Relaxed structures: CrMnTe2

Films of CrMnTe2 with (10-10) faces were cut to different thicknesses. Each has the bulk's composition, and bare surfaces. The in-plane lattice was held at the bulk's, and all atoms relaxed.

The (10-10) surface of CrMnTe2 (P-3m1), 3.5 Å film, spin-polarized, relaxed in PBEsol (VASP):
4
Lattice="4.0863 0 0 0 5.8004 0 0 0 15.3591" pbc="T T F"
Te 0 1.458 6.554
Mn 2.043 0 7.68
Cr 2.043 2.9 7.68
Te 0 4.343 8.805

The (10-10) surface of CrMnTe2 (P-3m1), 7.1 Å film, spin-polarized, relaxed in PBEsol (VASP):
8
Lattice="4.0863 0 0 0 5.8004 0 0 0 18.8977" pbc="T T F"
Te 0 1.474 6.49
Mn 2.043 0.082 7.735
Cr 2.043 2.845 7.749
Te 0 4.323 8.765
Te 2.043 1.477 10.133
Cr 0 2.955 11.148
Mn 0 5.718 11.163
Te 2.043 4.326 12.407

The (10-10) surface of CrMnTe2 (P-3m1), 10.6 Å film, spin-polarized, relaxed in PBEsol (VASP):
12
Lattice="4.0863 0 0 0 5.8004 0 0 0 22.4363" pbc="T T F"
Te 0 1.504 6.463
Mn 2.043 0.084 7.709
Cr 2.043 2.865 7.734
Te 0 4.324 8.826
Te 2.043 1.477 10.095
Mn 0 0 11.218
Cr 0 2.9 11.218
Te 2.043 4.323 12.341
Te 0 1.476 13.61
Cr 2.043 2.935 14.702
Mn 2.043 5.717 14.727
Te 0 4.297 15.973

The (10-10) surface of CrMnTe2 (P-3m1), 14.2 Å film, spin-polarized, relaxed in PBEsol (VASP):
16
Lattice="4.0863 0 0 0 5.8004 0 0 0 25.9749" pbc="T T F"
Te 0 1.524 6.461
Mn 2.043 0.095 7.703
Cr 2.043 2.879 7.74
Te 0 4.334 8.831
Te 2.043 1.488 10.094
Cr 0 2.902 11.212
Mn 0 5.795 11.213
Te 2.043 4.32 12.396
Te 0 1.48 13.579
Mn 2.043 0.005 14.762
Cr 2.043 2.898 14.763
Te 0 4.312 15.881
Te 2.043 1.467 17.143
Cr 0 2.921 18.235
Mn 0 5.705 18.272
Te 2.043 4.277 19.514
